Relaxed structures: MgYSc2Zn4

The amount of La in MgYSc2Zn4 was varied, by putting it in place of one Y atom in cells of 56 and 32 atoms. In each cell the atoms and the lattice relaxed.

MgYSc2Zn4 (R-3m), relaxed in PBEsol:
{"group": "R-3m", "cell": {"a": 4.681, "c": 23.701}, "sites": [["Mg", "3b", 0, 0, 0.5], ["Sc", "6c", 0, 0, 0.244], ["Y", "3a", 0, 0, 0], ["Zn", "6c", 0, 0, 0.125], ["Zn", "6c", 0, 0, 0.3799]]}

MgYSc2Zn4 (R-3m), relaxed in HSE06:
{"group": "R-3m", "cell": {"a": 4.774, "c": 23.987}, "sites": [["Mg", "3b", 0, 0, 0.5], ["Sc", "6c", 0, 0, 0.2447], ["Y", "3a", 0, 0, 0], ["Zn", "6c", 0, 0, 0.1249], ["Zn", "6c", 0, 0, 0.379]]}

MgYSc2Zn4 (R-3m), relaxed in HSE12:
{"group": "R-3m", "cell": {"a": 4.776, "c": 23.962}, "sites": [["Mg", "3b", 0, 0, 0.5], ["Sc", "6c", 0, 0, 0.2449], ["Y", "3a", 0, 0, 0], ["Zn", "6c", 0, 0, 0.1249], ["Zn", "6c", 0, 0, 0.3789]]}

La substituting for Y in MgYSc2Zn4 (R-3m), 14.3% La, relaxed in r2SCAN:
{"group": "R-3", "cell": {"a": 12.475, "c": 24.251}, "sites": [["La", "3a", 0, 0, 0], ["Mg", "3b", 0, 0, 0.5], ["Mg", "18f", 0.0449, 0.8082, 0.1739], ["Sc", "6c", 0, 0, 0.247], ["Sc", "18f", 0.0477, 0.8089, 0.9054], ["Sc", "18f", 0.0519, 0.8205, 0.4216], ["Y", "18f", 0.0592, 0.8044, 0.6651], ["Zn", "6c", 0, 0, 0.1297], ["Zn", "6c", 0, 0, 0.3684], ["Zn", "18f", 0.04, 0.8003, 0.7882], ["Zn", "18f", 0.0461, 0.8049, 0.0603], ["Zn", "18f", 0.0556, 0.8198, 0.2931], ["Zn", "18f", 0.0558, 0.8132, 0.5392]]}

La substituting for Y in MgYSc2Zn4 (R-3m), 14.3% La, relaxed in PBEsol:
{"group": "R-3", "cell": {"a": 12.377, "c": 23.945}, "sites": [["La", "3a", 0, 0, 0], ["Mg", "3b", 0, 0, 0.5], ["Mg", "18f", 0.0452, 0.2372, 0.1715], ["Sc", "6c", 0, 0, 0.2467], ["Sc", "18f", 0.0478, 0.2391, 0.9076], ["Sc", "18f", 0.0512, 0.2345, 0.4223], ["Y", "18f", 0.0548, 0.2481, 0.6656], ["Zn", "6c", 0, 0, 0.1292], ["Zn", "6c", 0, 0, 0.3735], ["Zn", "18f", 0.0424, 0.2382, 0.7895], ["Zn", "18f", 0.0469, 0.2417, 0.0559], ["Zn", "18f", 0.0524, 0.2368, 0.2911], ["Zn", "18f", 0.0535, 0.241, 0.5403]]}

La substituting for Y in MgYSc2Zn4 (R-3m), 14.3% La, relaxed in HSE06:
{"group": "R-3", "cell": {"a": 12.615, "c": 24.283}, "sites": [["La", "3a", 0, 0, 0], ["Mg", "3b", 0, 0, 0.5], ["Mg", "18f", 0.0451, 0.2368, 0.1728], ["Sc", "6c", 0, 0, 0.2476], ["Sc", "18f", 0.0481, 0.2398, 0.9069], ["Sc", "18f", 0.0515, 0.2333, 0.4213], ["Y", "18f", 0.0573, 0.2518, 0.6653], ["Zn", "6c", 0, 0, 0.1292], ["Zn", "6c", 0, 0, 0.3703], ["Zn", "18f", 0.041, 0.2387, 0.7888], ["Zn", "18f", 0.0464, 0.2411, 0.0573], ["Zn", "18f", 0.0541, 0.2365, 0.293], ["Zn", "18f", 0.0543, 0.2416, 0.54]]}

La substituting for Y in MgYSc2Zn4 (R-3m), 25% La, relaxed in r2SCAN:
{"group": "R-3m", "cell": {"a": 9.409, "c": 24.552}, "sites": [["La", "3a", 0, 0, 0], ["Mg", "3b", 0, 0, 0.5], ["Mg", "9d", 0, 0.5, 0.5], ["Sc", "6c", 0, 0, 0.2426], ["Sc", "18h", 0.0018, 0.5009, 0.2405], ["Y", "9e", 0, 0.5, 0], ["Zn", "6c", 0, 0, 0.1272], ["Zn", "6c", 0, 0, 0.3843], ["Zn", "18h", 0.0027, 0.5013, 0.8765], ["Zn", "18h", 0.0056, 0.5028, 0.3859]]}

La substituting for Y in MgYSc2Zn4 (R-3m), 25% La, relaxed in PBEsol:
{"group": "R-3m", "cell": {"a": 9.354, "c": 24.093}, "sites": [["La", "3a", 0, 0, 0], ["Mg", "3b", 0, 0, 0.5], ["Mg", "9d", 0, 0.5, 0.5], ["Sc", "6c", 0, 0, 0.2438], ["Sc", "18h", 0.0014, 0.5007, 0.2421], ["Y", "9e", 0, 0.5, 0], ["Zn", "6c", 0, 0, 0.1278], ["Zn", "6c", 0, 0, 0.382], ["Zn", "18h", 0.0017, 0.5009, 0.8756], ["Zn", "18h", 0.0058, 0.5029, 0.3832]]}

La substituting for Y in MgYSc2Zn4 (R-3m), 25% La, relaxed in HSE06:
{"group": "R-3m", "cell": {"a": 9.506, "c": 24.607}, "sites": [["La", "3a", 0, 0, 0], ["Mg", "3b", 0, 0, 0.5], ["Mg", "9d", 0, 0.5, 0.5], ["Sc", "6c", 0, 0, 0.2432], ["Sc", "18h", 0.0023, 0.5012, 0.2412], ["Y", "9e", 0, 0.5, 0], ["Zn", "6c", 0, 0, 0.1268], ["Zn", "6c", 0, 0, 0.3829], ["Zn", "18h", 0.0027, 0.5014, 0.8766], ["Zn", "18h", 0.0051, 0.5026, 0.3846]]}

La substituting for Y in MgYSc2Zn4 (R-3m), 25% La, relaxed in HSE12:
{"group": "R-3m", "cell": {"a": 9.506, "c": 24.609}, "sites": [["La", "3a", 0, 0, 0], ["Mg", "3b", 0, 0, 0.5], ["Mg", "9d", 0, 0.5, 0.5], ["Sc", "6c", 0, 0, 0.2432], ["Sc", "18h", 0.0025, 0.5012, 0.2411], ["Y", "9e", 0, 0.5, 0], ["Zn", "6c", 0, 0, 0.1265], ["Zn", "6c", 0, 0, 0.3831], ["Zn", "18h", 0.0029, 0.5015, 0.8768], ["Zn", "18h", 0.005, 0.5025, 0.3849]]}
